Relaxed structures: NbC

Films of NbC with (10-10) faces were cut to different thicknesses. Each has the bulk's composition, and bare surfaces. The in-plane lattice was held at the bulk's, and all atoms relaxed.

The (10-10) surface of NbC (P63/mmc), 8.1 Å film, relaxed in PBE:
12
Lattice="3.1181 0 0 0 5.3463 0 0 0 20.201" pbc="T T F"
Nb 0 1.337 6.773
C 1.559 2.702 7.346
C 1.559 5.317 7.346
Nb 0 4.01 8.198
Nb 1.559 1.337 9.247
C 0 0 10.1
C 0 2.673 10.1
Nb 1.559 4.01 10.954
Nb 0 1.337 12.003
C 1.559 0.029 12.855
C 1.559 2.644 12.855
Nb 0 4.01 13.428
